ZnGeVO4 (Pnma)

The starting structure is that of MnZnGeO4 (Pnma), with Mn replaced by V.

VASP relaxed the atoms and the lattice in PBE+U, with PBE PAW potentials (O, V_pv, Zn, Ge_d), a 520 eV cutoff, Gaussian smearing of 0.05 eV, U = 3.25 eV on V d and 2×4×5 k-points along the computed cell's own vectors. r2SCAN was run once at that geometry, with no U, from the same starting spins. The spins are collinear and spin–orbit coupling is left out, so no moment has an orbital part. An atom's moment is the part within a sphere round it, so the atoms' moments needn't add up to the cell's. In a test, such moments on V to Ni lay typically 0.2 to 0.4 μB from measured ordered moments. In a test, a search of spin orders like the one below ended with antiparallel spins for three in four known antiferromagnets, and with parallel ones for seven in eight ferromagnets.

Computing times, on virtual CPUs of a shared Intel Xeon server
Method | k-points | Work | Runs | Total CPU time
PBE+U (VASP) | 2×4×5 | 1 cell of 28 atoms, relaxed | 5 | 4.5 h
r2SCAN (VASP) | 2×4×5 | 1 cell of 28 atoms, fixed geometry | 1 | 94 min
A total includes any relaxation, mostly from another method's geometry, and further runs for band edges, spin states, other properties or references, whose cells and meshes can differ.

The PBE+U formation energy is against the pure elements, each relaxed by the same method but with no U on V. It includes the fitted corrections of Wang et al. (2021) that the Materials Project uses: −0.687 eV for each O and −1.700 eV for each V. In a test on known compounds, such values lay typically 0.05 eV per atom from measured enthalpies, and over 0.18 in one case of ten. It doesn't show whether the crystal is stable against other compounds.

The crystal is orthorhombic (Pnma). Its 28-atom cell in POSCAR format:
ZnGeVO4
1.0
10.7844 0 0
0 6.2116 0
0 0 5.0191
O V Zn Ge
16 4 4 4
Direct
0.1621 0.5243 0.733
0.6621 0.9757 0.767
0.8379 0.0243 0.267
0.3379 0.4757 0.233
0.8379 0.4757 0.267
0.3379 0.0243 0.233
0.1621 0.9757 0.733
0.6621 0.5243 0.767
0.0913 0.75 0.2148
0.5913 0.75 0.2852
0.9087 0.25 0.7852
0.4087 0.25 0.7148
0.4423 0.75 0.7715
0.9423 0.75 0.7285
0.5577 0.25 0.2285
0.0577 0.25 0.2715
0.2708 0.75 0.0013
0.7708 0.75 0.4987
0.7292 0.25 0.9987
0.2292 0.25 0.5013
0 0.5 0
0.5 0 0.5
0 0 0
0.5 0.5 0.5
0.0923 0.75 0.5664
0.5923 0.75 0.9336
0.9077 0.25 0.4336
0.4077 0.25 0.0664

Spin moments in μB, in the same order of atoms:
PBE+U: −0.01 0.01 0.01 −0.01 0.01 −0.01 −0.01 0.01 0.00 0.00 0.00 0.00 −0.01 0.01 0.01 −0.01 2.72 −2.72 −2.72 2.72 0.00 0.00 0.00 0.00 0.01 −0.01 −0.01 0.01
r2SCAN: 0.00 0.00 0.00 0.00 0.00 0.00 0.00 0.00 0.00 0.00 0.00 0.00 −0.01 0.01 0.01 −0.01 2.65 −2.65 −2.65 2.65 0.00 0.00 0.00 0.00 0.01 −0.01 −0.01 0.01

Property | Method and value
Net spin moment of the 28-atom cell | PBE+U gives 0.00 μB, r2SCAN gives 0.00 μB
Formation energy | PBE+U gives −2.021 eV/atom
Volume | PBE+U gives 12.01 Å³ per atom

In PBE+U the state given has antiparallel spins that cancel, and a gap at the computed k-points. Its spins started with sizes of 3 μB on V. The crystal was first relaxed from a start with parallel spins, and two other patterns of signs were then tried at that geometry. The lower lay 1 meV per atom of V below the first state, so it was relaxed in its turn and is the one given. The first had parallel spins, with a net moment of 12.00 μB for this cell. So small a difference leaves the true order open. The relaxation kept the symmetry of the atoms and their starting spins. Any distortions of under 0.02 Å were then averaged out.